Relaxed structures: Ca3GeO

In Ca3GeO, one Ge atom in 6 was replaced by Si, P or As. All runs used one cell of 30 atoms, in which the atoms and the lattice relaxed.

Si substituting for Ge in Ca3GeO (Imma), 1 in 6, relaxed in PBEsol (VASP):
{"group": "Imm2", "cell": {"a": 9.345, "b": 19.815, "c": 6.632}, "sites": [["Ca", "2a", 0, 0, 0.2099], ["Ca", "2b", 0, 0.5, 0.7901], ["Ca", "4d", 0, 0.1665, 0.7902], ["Ca", "4d", 0, 0.3335, 0.2097], ["Ca", "8e", 0.2292, 0.0832, 0.5002], ["Ca", "8e", 0.2295, 0.25, 0.4999], ["Ca", "8e", 0.2299, 0.4168, 0.4998], ["Ge", "2b", 0, 0.5, 0.2512], ["Ge", "4d", 0, 0.1666, 0.2511], ["Ge", "4d", 0, 0.3333, 0.7488], ["O", "4c", 0.2499, 0, 0.25], ["O", "8e", 0.25, 0.1666, 0.75], ["Si", "2a", 0, 0, 0.7492]]}

P substituting for Ge in Ca3GeO (Imma), 1 in 6, relaxed in PBEsol (VASP):
{"group": "Imm2", "cell": {"a": 9.334, "b": 19.748, "c": 6.612}, "sites": [["Ca", "2a", 0, 0, 0.1961], ["Ca", "2b", 0, 0.5, 0.7943], ["Ca", "4d", 0, 0.1676, 0.793], ["Ca", "4d", 0, 0.3336, 0.2072], ["Ca", "8e", 0.2252, 0.4153, 0.5042], ["Ca", "8e", 0.227, 0.0826, 0.5024], ["Ca", "8e", 0.2286, 0.2488, 0.4961], ["Ge", "2b", 0, 0.5, 0.2537], ["Ge", "4d", 0, 0.1646, 0.2507], ["Ge", "4d", 0, 0.3326, 0.7487], ["O", "4c", 0.2475, 0, 0.2501], ["O", "8e", 0.2489, 0.1659, 0.75], ["P", "2a", 0, 0, 0.7456]]}

As substituting for Ge in Ca3GeO (Imma), 1 in 6, relaxed in PBEsol (VASP):
{"group": "Imm2", "cell": {"a": 9.349, "b": 19.78, "c": 6.62}, "sites": [["As", "2a", 0, 0, 0.747], ["Ca", "2a", 0, 0, 0.2099], ["Ca", "2b", 0, 0.5, 0.7887], ["Ca", "4d", 0, 0.1678, 0.7886], ["Ca", "4d", 0, 0.3326, 0.2118], ["Ca", "8e", 0.2275, 0.4159, 0.5019], ["Ca", "8e", 0.2303, 0.2498, 0.4995], ["Ca", "8e", 0.233, 0.0838, 0.4988], ["Ge", "2b", 0, 0.5, 0.2518], ["Ge", "4d", 0, 0.165, 0.251], ["Ge", "4d", 0, 0.3331, 0.7495], ["O", "4c", 0.2484, 0, 0.2497], ["O", "8e", 0.2493, 0.1661, 0.7502]]}
